Relaxed structures: SnGe4Si

In SnGe4Si, one Sn atom in 4 (next to 2 Ge and 2 Si) was replaced by As, In or Pb. All runs used one cell of 24 atoms, in which the atoms and the lattice relaxed.

SnGe4Si (P1), relaxed in r2SCAN:
24
Lattice="-0.0004 8.1764 0.0003 2.3527 -4.0886 -6.6939 -10.6075 2.0446 -0.0074" pbc="T T T"
Sn -5.868 -2.043 -5.856
Sn -5.868 2.045 -5.856
Ge -1.736 0 -5.587
Ge -1.736 4.088 -5.587
Sn 0.746 0 -4.702
Sn 0.746 4.088 -4.702
Ge -5.464 0 -4.321
Ge -5.464 4.089 -4.321
Si -3.171 0 -3.604
Si -3.172 4.088 -3.604
Si -9.369 4.088 -3.243
Si -9.369 8.176 -3.243
Ge -7.071 4.088 -2.485
Ge -7.071 8.176 -2.485
Ge -2.726 2.044 -2.294
Ge -2.726 6.132 -2.294
Ge -0.386 2.044 -1.462
Ge -0.386 6.133 -1.461
Ge -6.592 2.044 -1.192
Ge -6.592 6.132 -1.191
Ge -4.301 2.044 -0.322
Ge -4.301 6.132 -0.322
Ge -0.054 0 -0.115
Ge -0.054 4.088 -0.115

SnGe4Si (P1), relaxed in PBEsol:
24
Lattice="-0.0007 8.169 0.0004 2.3509 -4.0851 -6.687 -10.5921 2.0432 -0.005" pbc="T T T"
Sn -5.856 -2.041 -5.85
Sn -5.856 2.043 -5.849
Ge -1.738 -0.001 -5.581
Ge -1.739 4.084 -5.581
Sn 0.74 0 -4.696
Sn 0.74 4.084 -4.696
Ge -5.455 0.001 -4.313
Ge -5.456 4.085 -4.313
Si -3.165 0 -3.597
Si -3.165 4.085 -3.597
Si -9.356 4.085 -3.238
Si -9.356 8.169 -3.238
Ge -7.064 4.085 -2.48
Ge -7.065 8.169 -2.479
Ge -2.719 2.042 -2.294
Ge -2.719 6.127 -2.294
Ge -0.384 2.043 -1.46
Ge -0.385 6.127 -1.46
Ge -6.578 2.042 -1.19
Ge -6.579 6.127 -1.19
Ge -4.286 2.042 -0.322
Ge -4.286 6.127 -0.321
Ge -0.055 0 -0.113
Ge -0.055 4.085 -0.113

SnGe4Si (started in P1), relaxed in HSE06:
{"group": "Cm", "cell": {"a": 21.232, "b": 4.091, "c": 7.099, "beta": 109.33}, "sites": [["Ge", "2a", 0.1256, 0.5, 0.6293], ["Ge", "2a", 0.1695, 0, 0.8228], ["Ge", "2a", 0.1709, 0.5, 0.3546], ["Ge", "2a", 0.292, 0, 0.9525], ["Ge", "2a", 0.3259, 0.5, 0.166], ["Ge", "2a", 0.3335, 0, 0.6577], ["Ge", "2a", 0.4576, 0, 0.7819], ["Ge", "2a", 0.4957, 0.5, 0.9833], ["Si", "2a", 0.0047, 0.5, 0.5162], ["Si", "2a", 0.2909, 0.5, 0.462], ["Sn", "2a", 0.1265, 0, 0.126], ["Sn", "2a", 0.4574, 0.5, 0.2978]]}

As substituting for Sn (next to 2 Ge and 2 Si) in SnGe4Si (P1), 1 in 4, relaxed in r2SCAN:
24
Lattice="-0.0083 8.1324 -0.0009 2.3593 -4.0679 -6.7 -10.5456 2.0439 0.019" pbc="T T T"
Sn -5.814 2.038 -5.844
Sn -5.845 6.105 -5.843
Ge -1.732 -0.003 -5.579
Ge -1.642 4.079 -5.545
Sn 0.744 -0.001 -4.71
As 0.764 4.065 -4.68
Ge -5.428 0.003 -4.309
Ge -5.395 4.074 -4.321
Si -3.145 0.003 -3.593
Si -3.111 4.07 -3.584
Si -9.351 8.072 -3.253
Si -9.323 4.146 -3.247
Ge -7.008 4.104 -2.48
Ge -7.053 8.109 -2.489
Ge -2.714 2.036 -2.289
Ge -2.716 6.104 -2.288
Ge -0.388 2.053 -1.474
Ge -0.397 6.078 -1.471
Ge -6.595 2.026 -1.192
Ge -6.528 6.123 -1.151
Ge -4.273 2.033 -0.311
Ge -4.231 6.11 -0.285
Ge -0.096 -0.001 -0.103
Ge -0.061 4.065 -0.112

As substituting for Sn (next to 2 Ge and 2 Si) in SnGe4Si (P1), 1 in 4, relaxed in PBEsol:
24
Lattice="-0.009 8.1248 -0.0009 2.3557 -4.0643 -6.6855 -10.536 2.0428 0.0162" pbc="T T T"
Sn -5.811 2.036 -5.834
Sn -5.836 6.1 -5.828
Ge -1.739 -0.005 -5.569
Ge -1.643 4.075 -5.534
Sn 0.734 0 -4.698
As 0.759 4.06 -4.676
Ge -5.424 0.006 -4.297
Ge -5.387 4.069 -4.312
Si -3.143 0.005 -3.584
Si -3.106 4.066 -3.575
Si -9.345 8.065 -3.253
Si -9.312 4.143 -3.246
Ge -7.003 4.103 -2.477
Ge -7.054 8.1 -2.485
Ge -2.711 2.033 -2.286
Ge -2.714 6.1 -2.287
Ge -0.388 2.051 -1.471
Ge -0.399 6.074 -1.468
Ge -6.593 2.024 -1.196
Ge -6.518 6.119 -1.149
Ge -4.27 2.03 -0.315
Ge -4.221 6.106 -0.285
Ge -0.091 0 -0.097
Ge -0.064 4.062 -0.109

As substituting for Sn (next to 2 Ge and 2 Si) in SnGe4Si (P1), 1 in 4, relaxed in HSE06:
24
Lattice="-0.0082 8.1396 -0.0008 2.3621 -4.0715 -6.7054 -10.5526 2.0456 0.021" pbc="T T T"
Sn -5.816 2.04 -5.846
Sn -5.848 6.11 -5.847
Ge -1.728 -0.003 -5.581
Ge -1.636 4.082 -5.546
Sn 0.746 0 -4.711
As 0.767 4.069 -4.686
Ge -5.431 0.002 -4.314
Ge -5.398 4.078 -4.326
Si -3.145 0.003 -3.595
Si -3.11 4.074 -3.585
Si -9.331 4.15 -3.251
Si -9.361 8.079 -3.256
Ge -7.014 4.107 -2.482
Ge -7.06 8.116 -2.492
Ge -2.715 2.037 -2.289
Ge -2.718 6.11 -2.288
Ge -0.387 2.055 -1.474
Ge -0.396 6.083 -1.471
Ge -6.602 2.028 -1.192
Ge -6.535 6.129 -1.15
Ge -4.275 2.035 -0.309
Ge -4.234 6.116 -0.283
Ge -0.095 -0.002 -0.101
Ge -0.06 4.069 -0.108

In substituting for Sn (next to 2 Ge and 2 Si) in SnGe4Si (P1), 1 in 4, relaxed in r2SCAN:
24
Lattice="0.0023 8.1378 -0.0019 2.3411 -4.0666 -6.7037 -10.6253 2.0314 -0.0307" pbc="T T T"
Sn -5.923 -2.036 -5.904
Sn -5.904 2.035 -5.889
Ge -1.736 0.002 -5.606
Ge -1.732 4.067 -5.601
Sn 0.746 0.001 -4.702
In 0.717 4.072 -4.717
Ge -5.475 -0.006 -4.341
Ge -5.489 4.075 -4.337
Si -3.176 -0.001 -3.622
Si -3.186 4.069 -3.641
Si -9.385 4.087 -3.268
Si -9.369 8.119 -3.266
Ge -7.109 4.057 -2.505
Ge -7.088 8.146 -2.5
Ge -2.734 2.04 -2.307
Ge -2.73 6.098 -2.308
Ge -0.381 2.016 -1.476
Ge -0.375 6.121 -1.477
Ge -6.584 2.04 -1.196
Ge -6.6 6.094 -1.211
Ge -4.302 2.022 -0.324
Ge -4.311 6.111 -0.332
Ge -0.085 0.002 -0.095
Ge -0.059 4.068 -0.127

In substituting for Sn (next to 2 Ge and 2 Si) in SnGe4Si (P1), 1 in 4, relaxed in PBEsol:
24
Lattice="0.0025 8.1271 -0.0019 2.3379 -4.0613 -6.6904 -10.6124 2.0286 -0.0311" pbc="T T T"
Sn -5.916 -2.033 -5.895
Sn -5.898 2.033 -5.88
Ge -1.736 0.002 -5.595
Ge -1.732 4.061 -5.589
Sn 0.743 0 -4.687
In 0.709 4.066 -4.703
Ge -5.468 -0.006 -4.331
Ge -5.484 4.07 -4.326
Si -3.171 -0.001 -3.614
Si -3.183 4.064 -3.634
Si -9.376 4.086 -3.267
Si -9.358 8.103 -3.265
Ge -7.107 4.051 -2.499
Ge -7.084 8.135 -2.493
Ge -2.726 2.038 -2.305
Ge -2.722 6.089 -2.307
Ge -0.378 2.011 -1.472
Ge -0.372 6.116 -1.474
Ge -6.571 2.038 -1.194
Ge -6.588 6.086 -1.21
Ge -4.288 2.02 -0.325
Ge -4.298 6.103 -0.334
Ge -0.091 0.001 -0.087
Ge -0.062 4.063 -0.126

In substituting for Sn (next to 2 Ge and 2 Si) in SnGe4Si (P1), 1 in 4, relaxed in HSE06:
24
Lattice="0.0024 8.1435 -0.0021 2.3433 -4.0693 -6.7101 -10.638 2.0328 -0.0317" pbc="T T T"
Sn -5.927 -2.037 -5.909
Sn -5.91 2.037 -5.896
Ge -1.737 0.002 -5.611
Ge -1.736 4.07 -5.606
Sn 0.746 0.001 -4.706
In 0.716 4.074 -4.724
Ge -5.48 -0.005 -4.349
Ge -5.495 4.077 -4.344
Si -3.178 -0.001 -3.626
Si -3.19 4.072 -3.645
Si -9.398 4.089 -3.272
Si -9.382 8.125 -3.271
Ge -7.12 4.059 -2.51
Ge -7.099 8.152 -2.505
Ge -2.738 2.041 -2.309
Ge -2.735 6.102 -2.31
Ge -0.382 2.017 -1.476
Ge -0.377 6.125 -1.477
Ge -6.593 2.042 -1.197
Ge -6.611 6.099 -1.213
Ge -4.306 2.024 -0.325
Ge -4.317 6.115 -0.334
Ge -0.079 0.002 -0.092
Ge -0.056 4.071 -0.123

Pb substituting for Sn (next to 2 Ge and 2 Si) in SnGe4Si (P1), 1 in 4, relaxed in r2SCAN:
24
Lattice="-0.0004 8.1951 0.0004 2.3565 -4.098 -6.7138 -10.6311 2.0492 -0.0096" pbc="T T T"
Sn -5.874 -2.049 -5.876
Sn -5.881 2.049 -5.873
Ge -1.737 0 -5.602
Ge -1.79 4.096 -5.624
Sn 0.75 -0.001 -4.717
Pb 0.74 4.098 -4.716
Ge -5.477 0 -4.335
Ge -5.488 4.098 -4.332
Si -3.179 0 -3.617
Si -3.192 4.097 -3.616
Si -9.384 4.068 -3.233
Si -9.376 8.225 -3.231
Ge -7.091 4.092 -2.488
Ge -7.076 8.201 -2.485
Ge -2.731 2.048 -2.305
Ge -2.732 6.146 -2.305
Ge -0.387 2.05 -1.468
Ge -0.385 6.146 -1.468
Ge -6.594 2.053 -1.191
Ge -6.613 6.142 -1.198
Ge -4.306 2.055 -0.326
Ge -4.318 6.14 -0.331
Ge -0.03 0 -0.144
Ge -0.051 4.097 -0.115

Pb substituting for Sn (next to 2 Ge and 2 Si) in SnGe4Si (P1), 1 in 4, relaxed in PBEsol:
24
Lattice="-0.0006 8.1883 -0.0001 2.3558 -4.0943 -6.7084 -10.6171 2.0479 -0.006" pbc="T T T"
Sn -5.861 -2.047 -5.871
Sn -5.868 2.049 -5.867
Ge -1.739 0.001 -5.596
Ge -1.797 4.093 -5.621
Sn 0.745 -0.001 -4.712
Pb 0.731 4.095 -4.713
Ge -5.468 0 -4.328
Ge -5.48 4.095 -4.323
Si -3.172 0 -3.61
Si -3.186 4.094 -3.609
Si -9.373 4.065 -3.227
Si -9.363 8.218 -3.225
Ge -7.085 4.089 -2.483
Ge -7.069 8.195 -2.48
Ge -2.724 2.047 -2.306
Ge -2.725 6.141 -2.306
Ge -0.385 2.049 -1.466
Ge -0.383 6.14 -1.467
Ge -6.58 2.052 -1.189
Ge -6.599 6.137 -1.196
Ge -4.291 2.055 -0.326
Ge -4.303 6.134 -0.331
Ge -0.031 0.001 -0.141
Ge -0.05 4.094 -0.113

Pb substituting for Sn (next to 2 Ge and 2 Si) in SnGe4Si (P1), 1 in 4, relaxed in HSE06:
24
Lattice="-0.0003 8.1996 0.0003 2.358 -4.1001 -6.7143 -10.6381 2.0502 -0.0096" pbc="T T T"
Sn -5.877 -2.05 -5.876
Sn -5.885 2.05 -5.874
Ge -1.734 0 -5.601
Ge -1.783 4.099 -5.622
Sn 0.752 -0.001 -4.716
Pb 0.742 4.1 -4.715
Ge -5.48 0 -4.34
Ge -5.491 4.1 -4.337
Si -3.18 0 -3.618
Si -3.192 4.1 -3.616
Si -9.393 4.073 -3.238
Si -9.386 8.227 -3.236
Ge -7.096 4.094 -2.491
Ge -7.083 8.205 -2.488
Ge -2.733 2.049 -2.304
Ge -2.735 6.15 -2.304
Ge -0.387 2.051 -1.465
Ge -0.385 6.149 -1.466
Ge -6.604 2.054 -1.192
Ge -6.621 6.146 -1.199
Ge -4.311 2.056 -0.326
Ge -4.322 6.143 -0.33
Ge -0.029 0 -0.138
Ge -0.049 4.1 -0.111
